Computed properties of Pd4Te7Se (R3)

This crystal was derived from PdSe2 (Pbca) by replacing 87.5% of the Se by Te in an ordered pattern.

PBEsol: plane-wave DFT, gave the structure
MACE-MPA-0: machine-learned potential, relaxed for itself

Computing times, on virtual CPUs of a shared Intel Xeon (Granite Rapids) server
Method | k-points | One run
PBEsol | 5×5×5 | 5 min on 1 CPU
MACE-MPA-0 | n/a | under 1 s on 1 CPU
One run is the wall time to compute the 12-atom cell from scratch, at fixed geometry with those k-points, plus any analysis of its bands, orbitals and charges, which differs between methods.

The density of states is a broadened average over interpolated bands, and can be 20% or more from the value at the Fermi level itself.

The crystal is trigonal (R3). Its primitive cell in POSCAR format:
Pd4Te7Se
1.0
6.5211 -0.0297 0.0297
-0.0297 6.5211 -0.0297
0.0297 -0.0297 6.5211
Te Se Pd
7 1 4
Direct
0.6313 0.1339 0.1304
0.1304 0.3687 0.8661
0.3725 0.6275 0.3725
0.8661 0.8696 0.6313
0.1325 0.1296 0.3721
0.8704 0.6279 0.1325
0.3721 0.8675 0.8704
0.6261 0.3739 0.6261
0.503 0.0085 0.5033
0.9915 0.4967 0.503
0.5033 0.497 0.9915
0.0009 0.9991 0.0009

Formation energy (eV/atom): PBEsol gives −0.323, MACE-MPA-0 gives −0.329
Volume per atom (Å³): PBEsol gives 23.11, MACE-MPA-0 gives 24.47
Bulk modulus (GPa): MACE-MPA-0 gives 57
Density of states within 0.4 eV of E_F (states/eV per atom): PBEsol gives 0.52

It has no band gap in PBEsol, and the states at the Fermi level are mainly Te p and Pd d.

At 0 K, MACE-MPA-0 finds no imaginary vibration at the zone centre. Its PBEsol energy of mixing from PdSe2 and PdTe2 in the Pa-3 structure is +6 meV/atom.